Relaxed structures: SnGeSi10

In SnGeSi10, one Si atom in 20 (site 8 of 10) was replaced by P or Pb. All runs used one cell of 24 atoms, in which the atoms and the lattice relaxed.

P substituting for Si (site 8 of 10) in SnGeSi10 (Pmm2), 1 in 20, spin-polarized, relaxed in r2SCAN:
24
Lattice="3.9018 3.9351 0 3.9018 -3.9351 0 3.9018 0 -16.6225" pbc="T T T"
Si 5.853 -1.968 -16.428
Si 5.853 1.968 -16.428
Si 7.804 -1.98 -15.113
Si 7.804 1.98 -15.113
Ge 3.902 0 -13.715
Ge 7.804 0 -13.733
Si 5.857 0 -12.325
Si 9.751 0 -12.325
Si 5.853 -1.968 -11.003
Si 5.853 1.968 -11.003
Si 7.804 -1.971 -9.659
Si 7.804 1.971 -9.659
Si 3.902 0 -8.323
Si 7.804 0 -8.343
Si 1.937 0 -6.989
Si 5.866 0 -6.989
Si 5.853 -1.968 -5.665
Si 5.853 1.968 -5.665
Si 3.902 -1.956 -4.337
Si 3.902 1.956 -4.337
Si 7.804 0 -3.07
P 3.902 0 -3.049
Sn 1.921 0 -1.409
Sn 5.882 0 -1.409

P substituting for Si (site 8 of 10) in SnGeSi10 (Pmm2), 1 in 20, spin-polarized, relaxed in PBEsol:
24
Lattice="3.8941 3.9297 0 3.8941 -3.9297 0 3.8941 0 -16.5685" pbc="T T T"
Si 5.841 -1.965 -16.377
Si 5.841 1.965 -16.377
Si 7.788 -1.979 -15.065
Si 7.788 1.979 -15.065
Ge 3.894 0 -13.667
Ge 7.788 0 -13.69
Si 5.847 0 -12.279
Si 9.729 0 -12.279
Si 5.841 -1.965 -10.964
Si 5.841 1.965 -10.964
Si 7.788 -1.971 -9.624
Si 7.788 1.971 -9.624
Si 3.894 0 -8.29
Si 7.788 0 -8.318
Si 1.929 0 -6.965
Si 5.859 0 -6.965
Si 5.841 -1.965 -5.649
Si 5.841 1.965 -5.649
Si 3.894 -1.947 -4.325
Si 3.894 1.947 -4.325
Si 7.788 0 -3.072
P 3.894 0 -3.038
Sn 1.916 0 -1.41
Sn 5.873 0 -1.41

Pb substituting for Si (site 8 of 10) in SnGeSi10 (Pmm2), 1 in 20, relaxed in r2SCAN:
24
Lattice="3.9417 3.9684 0 3.9417 -3.9684 0 3.9417 0 -16.901" pbc="T T T"
Si 5.913 -1.984 -16.594
Si 5.913 1.984 -16.594
Si 7.883 -1.944 -15.278
Si 7.883 1.944 -15.278
Ge 3.942 0 -13.934
Ge 7.883 0 -13.86
Si 5.894 0 -12.511
Si 9.873 0 -12.511
Si 5.913 -1.984 -11.195
Si 5.913 1.984 -11.195
Si 7.883 -1.968 -9.858
Si 7.883 1.968 -9.858
Si 3.942 0 -8.569
Si 7.883 0 -8.502
Si 2.006 0 -7.201
Si 5.877 0 -7.201
Si 5.913 -1.984 -5.872
Si 5.913 1.984 -5.872
Si 3.942 -2.124 -4.55
Si 3.942 2.124 -4.55
Pb 3.942 0 -3.064
Si 7.883 0 -3.097
Sn 1.82 0 -1.283
Sn 6.063 0 -1.283

Pb substituting for Si (site 8 of 10) in SnGeSi10 (Pmm2), 1 in 20, relaxed in PBEsol:
24
Lattice="3.9155 3.9681 0 3.9155 -3.9681 0 3.9155 0 -16.865" pbc="T T T"
Si 5.873 -1.984 -16.548
Si 5.873 1.984 -16.548
Si 7.831 -1.936 -15.229
Si 7.831 1.936 -15.229
Ge 3.915 0 -13.903
Ge 7.831 0 -13.808
Si 5.848 0 -12.466
Si 9.814 0 -12.466
Si 5.873 -1.984 -11.164
Si 5.873 1.984 -11.164
Si 7.831 -1.961 -9.833
Si 7.831 1.961 -9.833
Si 3.915 0 -8.567
Si 7.831 0 -8.485
Si 1.997 0 -7.195
Si 5.834 0 -7.195
Si 5.873 -1.984 -5.885
Si 5.873 1.984 -5.885
Si 3.915 -2.126 -4.563
Si 3.915 2.126 -4.563
Pb 3.915 0 -3.071
Si 7.831 0 -3.123
Sn 1.784 0 -1.262
Sn 6.047 0 -1.262
